Relaxed structures: WS2

A uniaxial stress strained WS2 along [1-100]. Positive strain is tensile. The atoms and the rest of the lattice relaxed, so that the only stress is the imposed one.

WS2 (P63/mmc), -1.5% uniaxial strain along [1-100], relaxed in r2SCAN+D3(BJ) (VASP):
{"group": "Cmcm", "cell": {"a": 3.18, "b": 5.406, "c": 12.42}, "sites": [["S", "8f", 0, 0.3319, 0.1238], ["W", "4c", 0, 0.3336, 0.75]]}

WS2 (P63/mmc), -1.5% uniaxial strain along [1-100], relaxed in rev-vdW-DF2 (Quantum ESPRESSO):
{"group": "Cmcm", "cell": {"a": 3.182, "b": 5.411, "c": 12.437}, "sites": [["S", "8f", 0, 0.332, 0.1226], ["W", "4c", 0, 0.3335, 0.75]]}

WS2 (P63/mmc), -1.5% uniaxial strain along [1-100], relaxed in LDA (GPAW):
{"group": "Cmcm", "cell": {"a": 3.134, "b": 5.33, "c": 12.167}, "sites": [["S", "8f", 0, 0.332, 0.1212], ["W", "4c", 0, 0.3335, 0.75]]}

WS2 (P63/mmc), -1.5% uniaxial strain along [1-100], relaxed in r2SCAN+rVV10 (VASP):
{"group": "Cmcm", "cell": {"a": 3.185, "b": 5.414, "c": 12.511}, "sites": [["S", "8f", 0, 0.3318, 0.1245], ["W", "4c", 0, 0.3337, 0.75]]}

WS2 (P63/mmc), -3% uniaxial strain along [1-100], relaxed in r2SCAN+D3(BJ) (VASP):
{"group": "Cmcm", "cell": {"a": 3.192, "b": 5.324, "c": 12.445}, "sites": [["S", "8f", 0, 0.3302, 0.1236], ["W", "4c", 0, 0.3341, 0.75]]}

WS2 (P63/mmc), -3% uniaxial strain along [1-100], relaxed in rev-vdW-DF2 (Quantum ESPRESSO):
{"group": "Cmcm", "cell": {"a": 3.194, "b": 5.328, "c": 12.463}, "sites": [["S", "8f", 0, 0.3305, 0.1224], ["W", "4c", 0, 0.3337, 0.75]]}

WS2 (P63/mmc), -3% uniaxial strain along [1-100], relaxed in LDA (GPAW):
{"group": "Cmcm", "cell": {"a": 3.146, "b": 5.249, "c": 12.194}, "sites": [["S", "8f", 0, 0.3306, 0.121], ["W", "4c", 0, 0.3335, 0.75]]}

WS2 (P63/mmc), -3% uniaxial strain along [1-100], relaxed in r2SCAN+rVV10 (VASP):
{"group": "Cmcm", "cell": {"a": 3.197, "b": 5.331, "c": 12.534}, "sites": [["S", "8f", 0, 0.33, 0.1243], ["W", "4c", 0, 0.3343, 0.75]]}

WS2 (P63/mmc), -4.5% uniaxial strain along [1-100], relaxed in r2SCAN+D3(BJ) (VASP):
{"group": "Cmcm", "cell": {"a": 3.207, "b": 5.242, "c": 12.466}, "sites": [["S", "8f", 0, 0.3277, 0.1233], ["W", "4c", 0, 0.3352, 0.75]]}

WS2 (P63/mmc), -4.5% uniaxial strain along [1-100], relaxed in rev-vdW-DF2 (Quantum ESPRESSO):
{"group": "Cmcm", "cell": {"a": 3.208, "b": 5.246, "c": 12.486}, "sites": [["S", "8f", 0, 0.3277, 0.1221], ["W", "4c", 0, 0.335, 0.75]]}

WS2 (P63/mmc), -4.5% uniaxial strain along [1-100], relaxed in LDA (GPAW):
{"group": "Cmcm", "cell": {"a": 3.16, "b": 5.168, "c": 12.217}, "sites": [["S", "8f", 0, 0.329, 0.1207], ["W", "4c", 0, 0.3336, 0.75]]}

WS2 (P63/mmc), -4.5% uniaxial strain along [1-100], relaxed in r2SCAN+rVV10 (VASP):
{"group": "Cmcm", "cell": {"a": 3.212, "b": 5.249, "c": 12.557}, "sites": [["S", "8f", 0, 0.3281, 0.1241], ["W", "4c", 0, 0.3349, 0.75]]}

WS2 (P63/mmc), -4.5% uniaxial strain along [1-100], other dimensions held, relaxed in r2SCAN+D3(BJ) (VASP):
{"group": "Cmcm", "cell": {"a": 3.169, "b": 5.242, "c": 12.395}, "sites": [["S", "8f", 0, 0.329, 0.1221], ["W", "4c", 0, 0.3346, 0.75]]}

WS2 (P63/mmc), -4.5% uniaxial strain along [1-100], other dimensions held, relaxed in rev-vdW-DF2 (Quantum ESPRESSO):
{"group": "Cmcm", "cell": {"a": 3.172, "b": 5.246, "c": 12.403}, "sites": [["S", "8f", 0, 0.3289, 0.1208], ["W", "4c", 0, 0.3346, 0.75]]}

WS2 (P63/mmc), -4.5% uniaxial strain along [1-100], other dimensions held, relaxed in LDA (GPAW):
{"group": "Cmcm", "cell": {"a": 3.124, "b": 5.168, "c": 12.138}, "sites": [["S", "8f", 0, 0.33, 0.1194], ["W", "4c", 0, 0.3334, 0.75]]}

WS2 (P63/mmc), -4.5% uniaxial strain along [1-100], other dimensions held, relaxed in r2SCAN+rVV10 (VASP):
{"group": "Cmcm", "cell": {"a": 3.173, "b": 5.249, "c": 12.477}, "sites": [["S", "8f", 0, 0.3291, 0.1228], ["W", "4c", 0, 0.3346, 0.75]]}
